Cubic NbVF6 from first principles

The starting structure is Materials Project mp-557023.

Method
VASP relaxed the cell in r2SCAN, with PBE PAW potentials (F, V_sv, Nb_sv), a 520 eV cutoff, Gaussian smearing of 0.1 eV. That geometry also served for PBEsol+SOC (VASP). A copy was also relaxed with PBEsol (Quantum ESPRESSO) and LDA+U (GPAW; U = 3.25 eV on V 3d).

Computing times, on virtual CPUs of a shared AMD EPYC server
Method | k-points | One run
r2SCAN (VASP) | 8×8×8 | not given
r2SCAN (GPAW) | 8×8×8 | 5.7 min on 8 CPUs
PBEsol (Quantum ESPRESSO) | 8×8×8 | not given
PBEsol+SOC (VASP) | 8×8×8 | not given
LDA+U (GPAW) | 8×8×8 | 2.2 min on 8 CPUs
SCAN (GPAW) | 8×8×8 | 7.4 min on 6 CPUs
MS0 (VASP) | 8×8×8 | not given
PBEsol+DMFT (w2dynamics) | 8×8×8 | not given
One run is the wall time to compute the 8-atom cell from scratch, at fixed geometry with those k-points, plus any analysis of its bands, orbitals and charges, which differs between methods. DMFT's k-points and times are for primitive cells, which can have fewer atoms, and one run covers its bands and all the iterations of its loop.

r2SCAN tends to overstate a metal's moments. r2SCAN often misses the gap of magnetic compounds like this one. The density of states is a broadened average over interpolated bands, and can be 20% or more from the value at the Fermi level itself. Bulk NbVF6 was computed with parallel spins. At its relaxed geometry under PBEsol, one antiparallel start ends about 35 meV per magnetic atom lower, so the moment, gap and stability given are not the ground state's. That test may not hold for r2SCAN, which finds much larger moments.

Properties
Property | r2SCAN | PBEsol | PBEsol+SOC | LDA+U
Formation energy (eV/atom) | −3.174 | −2.797 | n/a | n/a
Spin moment per atom (μB) | 0.25 | 0.25 | 0.25 | 0.25
Volume per atom (Å³) | 16.29 | 15.75 | n/a | 15.67
Density of states at E_F (states/eV per atom) | 0.87 | 0.79 | 0.75 | 0.79

It has no band gap in r2SCAN, and the states at the Fermi level are mainly Nb d. The hybrid HSE06 in the program VASP has no result, as it failed a test of convergence. Dynamical mean-field theory (PBEsol+DMFT in w2dynamics; U = 3.1 eV and J = 0.48 eV on Nb d; U = 5.8 eV and J = 0.64 eV on V d; a static U of 12 eV on F p) describes the paramagnet at 600 K. Such results depend on U and J, and a gap is typically 0.6 eV off. The paramagnet is an insulator, whose states are 87% V and Nb d just below the gap and 89% just above. It has a gap of about 1.1 eV and unscreened d moments of up to 3.0 μB.

Experiment
A sample of this composition has been made, with a cell that fits R-3 (Goubard et al., 1998).

Structure
The crystal is cubic, Fm-3m (No. 225), with a = 8.047 Å. Its sites are F 24e (0, 0, 0.247); V 4b (0, 0, 1/2); Nb 4a (0, 0, 0).